Relaxed structures: NbWCN

In NbWCN, every Nb atom was replaced by V or Hf. Each began in the structure of NbWCN, and the atoms and the lattice relaxed within its symmetry.

VWCN (P3m1), relaxed in PBE (Quantum ESPRESSO):
{"group": "P3m1", "cell": {"a": 2.851, "c": 5.511}, "sites": [["C", "1b", "1/3", "2/3", 0.005], ["N", "1b", "1/3", "2/3", 0.4956], ["V", "1c", "2/3", "1/3", 0.2482], ["W", "1c", "2/3", "1/3", 0.7513]]}

HfWCN (P3m1), held on the lattice of NbWCN, relaxed in PBEsol (our DFT code):
{"group": "P3m1", "cell": {"a": 2.916, "c": 5.715}, "sites": [["C", "1b", "1/3", "2/3", 0.9812], ["Hf", "1c", "2/3", "1/3", 0.2498], ["N", "1b", "1/3", "2/3", 0.5167], ["W", "1c", "2/3", "1/3", 0.7523]]}

HfWCN (P3m1), held on the lattice of NbWCN, relaxed in PBE (Quantum ESPRESSO):
{"group": "P3m1", "cell": {"a": 2.941, "c": 5.763}, "sites": [["C", "1b", "1/3", "2/3", 0.981], ["Hf", "1c", "2/3", "1/3", 0.2496], ["N", "1b", "1/3", "2/3", 0.5163], ["W", "1c", "2/3", "1/3", 0.753]]}

HfWCN (P3m1), held on the lattice of NbWCN, relaxed in r2SCAN (our DFT code):
{"group": "P3m1", "cell": {"a": 2.932, "c": 5.748}, "sites": [["C", "1b", "1/3", "2/3", 0.9806], ["Hf", "1c", "2/3", "1/3", 0.2496], ["N", "1b", "1/3", "2/3", 0.5166], ["W", "1c", "2/3", "1/3", 0.7531]]}
